Relaxed structures: Fe8Zn

Films of Fe8Zn were cut with (100) or (110) faces. Each has the bulk's composition, and bare surfaces. The in-plane lattice was held at the bulk's, and all atoms relaxed.

The (100) surface of Fe8Zn (I4/mmm), 8.4 Å film, spin-polarized, relaxed in r2SCAN:
18
Lattice="8.5198 0 0 0 2.9553 0 0 0 20.0861" pbc="T T F"
Fe 0 0 6.509
Fe 2.648 0 6.524
Fe 5.872 0 6.524
Zn 4.26 1.478 7.841
Fe 1.395 1.478 7.909
Fe 7.125 1.478 7.909
Fe 2.81 0 9.349
Fe 5.71 0 9.349
Fe 0 0 9.365
Fe 1.45 1.478 10.737
Fe 4.26 1.478 10.721
Fe 7.07 1.478 10.737
Zn 0 0 12.245
Fe 2.865 0 12.177
Fe 5.654 0 12.177
Fe 1.612 1.478 13.562
Fe 4.26 1.478 13.577
Fe 6.908 1.478 13.562

The (100) surface of Fe8Zn (I4/mmm), 8.4 Å film, spin-polarized, relaxed in PBEsol:
18
Lattice="8.4256 0 0 0 2.8221 0 0 0 20.0861" pbc="T T F"
Fe 0 0 6.503
Fe 2.516 0 6.558
Fe 5.91 0 6.558
Zn 4.213 1.411 7.799
Fe 1.343 1.411 7.987
Fe 7.082 1.411 7.987
Fe 2.779 0 9.346
Fe 5.647 0 9.346
Fe 0 0 9.455
Fe 4.213 1.411 10.631
Fe 1.434 1.411 10.74
Fe 6.991 1.411 10.74
Fe 2.869 0 12.099
Fe 5.556 0 12.099
Zn 0 0 12.287
Fe 1.697 1.411 13.528
Fe 6.729 1.411 13.528
Fe 4.213 1.411 13.583

The (110) surface of Fe8Zn (I4/mmm), 11.9 Å film, spin-polarized, relaxed in r2SCAN:
18
Lattice="6.2028 -0.0488 0 -0.6814 2.8757 0 0 0 23.0213" pbc="T T F"
Fe 0 0 6.419
Fe 3.907 0.926 6.546
Fe 1.614 1.901 6.546
Fe 1.967 0.466 8.49
Zn -0.341 1.438 8.503
Fe 3.554 2.361 8.49
Fe 0 0 10.538
Fe 3.907 0.926 10.511
Fe 1.615 1.901 10.511
Fe 1.956 0.463 12.511
Fe -0.341 1.438 12.483
Fe 3.566 2.364 12.511
Zn 0 0 14.518
Fe 3.895 0.923 14.531
Fe 1.627 1.904 14.531
Fe 1.955 0.463 16.475
Fe 3.566 2.364 16.475
Fe -0.341 1.438 16.602

The (110) surface of Fe8Zn (I4/mmm), 11.9 Å film, spin-polarized, relaxed in PBEsol:
18
Lattice="6.1226 0.0007 0 -0.6507 2.746 0 0 0 23.0213" pbc="T T F"
Fe 0 0 6.432
Fe 3.866 0.916 6.602
Fe 1.606 1.831 6.602
Fe 1.965 0.466 8.544
Zn -0.325 1.373 8.507
Fe 3.507 2.281 8.544
Fe 3.866 0.916 10.528
Fe 1.606 1.831 10.528
Fe 0 0 10.552
Fe 1.932 0.458 12.494
Fe -0.325 1.373 12.469
Fe 3.54 2.289 12.494
Zn 0 0 14.514
Fe 3.833 0.908 14.477
Fe 1.639 1.839 14.477
Fe 1.931 0.458 16.419
Fe 3.541 2.289 16.419
Fe -0.325 1.373 16.589
